Crystal record: NbZrMg2 (P4mm)

This crystal was derived from HfZrAg2 (P4mm) by replacing Ag by Cu, then replacing Hf by Nb, then replacing Cu by Mg.

We optimised the atoms and lattice with plane-wave r2SCAN in our DFT code, keeping the symmetry. For comparison we relaxed it with the hybrid HSE06 (our DFT code), PBEsol (our DFT code) and r2SCAN+D3(BJ)+SOC (our DFT code).

Computing times, on virtual CPUs of a shared AMD EPYC server
Method | k-points | One run
r2SCAN (our DFT code) | 11×11×6 | 42 s on 1 CPU
PBEsol (our DFT code) | 11×11×6 | 27 s on 1 CPU
r2SCAN+D3(BJ)+SOC (our DFT code) | 11×11×6 | 70 s on 1 CPU
MS1 (VASP) | 11×11×6 | not given
HSE06 (our DFT code) | 9×9×5 | 42 s on 4 CPUs
One run is the wall time to compute the 4-atom cell from scratch, at fixed geometry with those k-points, plus any analysis of its bands, orbitals and charges, which differs between methods.

A machine-learned potential finds that this structure, once disturbed, distorts and gains at least 58 meV per atom. The Fermi velocity is from interpolated bands, which at times puts it 10 to 20% too low. HSE06 tends to make a metal's bands too wide and its moments too large, so a GGA is often nearer to measurement. The density of states is a broadened average over interpolated bands, and can be 20% or more from the value at the Fermi level itself.

Tetragonal, P4mm (No. 99), with a = 3.473 Å, c = 7.196 Å
Zr 1b (1/2, 1/2, 0.236)
Mg 1a (0, 0, 0.524), 1b (1/2, 1/2, 0.784)
Nb 1a (0, 0, 0.031)

Property | r2SCAN | HSE06 | PBEsol | r2SCAN+D3(BJ)+SOC
Formation energy (eV/atom) | 0.237 | 0.262 | 0.237 | 0.250
Volume per atom (Å³) | 21.70 | 21.76 | 21.08 | 21.17
Density of states at E_F (states/eV per atom) | 1.20 | 0.95 | 1.20 | 1.20
Highest phonon at Γ (cm⁻¹) | 260 | 260 | 249 | n/a
Mean Fermi velocity (10⁵ m/s) | 2.8 | 3.3 | 3.0 | 2.8

It has no band gap in r2SCAN, and the states at the Fermi level are mainly Nb d and Zr d. It has none in HSE06 either. The machine-learned potential MACE-MPA-0 has no result, as it relaxes the parent to another structure.

At 0 K, r2SCAN finds no imaginary vibration at the zone centre, though PBEsol finds it unstable against strain. In r2SCAN it is unstable against its elements.